Relaxed structures: Bi6O8S

In Bi6O8S, every S atom was replaced by Se or Te. Each began in the structure of Bi6O8S, and the atoms and the lattice relaxed within its symmetry.

Bi6O8S (R-3), relaxed in r2SCAN (VASP):
{"group": "R-3", "cell": {"a": 6.851, "c": 20.414}, "sites": [["Bi", "18f", 0.0037, 0.3219, 0.4271], ["O", "6c", 0, 0, 0.3987], ["O", "18f", 0.0262, 0.741, 0.1328], ["S", "3a", 0, 0, 0]]}

Bi6O8Se (R-3), relaxed in PBEsol (VASP):
{"group": "R-3", "cell": {"a": 6.755, "c": 20.748}, "sites": [["Bi", "18f", 0.01, 0.3583, 0.0941], ["O", "6c", 0, 0, 0.3901], ["O", "18f", 0.0288, 0.7292, 0.1316], ["Se", "3a", 0, 0, 0]]}

Bi6O8Te (R-3), relaxed in PBEsol (VASP):
{"group": "R-3", "cell": {"a": 6.806, "c": 22.429}, "sites": [["Bi", "18f", 0.0097, 0.6509, 0.1004], ["O", "6c", 0, 0, 0.4059], ["O", "18f", 0.028, 0.2907, 0.1343], ["Te", "3a", 0, 0, 0]]}

Bi6O8Se (R-3), held on the lattice of Bi6O8S, relaxed in r2SCAN (VASP):
{"group": "R-3", "cell": {"a": 6.851, "c": 20.414}, "sites": [["Bi", "18f", 0.0107, 0.6883, 0.4275], ["O", "6c", 0, 0, 0.3966], ["O", "18f", 0.0292, 0.2905, 0.1322], ["Se", "3a", 0, 0, 0]]}

Bi6O8Se (R-3), held on the lattice of Bi6O8S, relaxed in PBEsol (VASP):
{"group": "R-3", "cell": {"a": 6.735, "c": 19.931}, "sites": [["Bi", "18f", 0.0086, 0.6472, 0.0914], ["O", "6c", 0, 0, 0.3817], ["O", "18f", 0.0285, 0.3923, 0.7966], ["Se", "3a", 0, 0, 0]]}
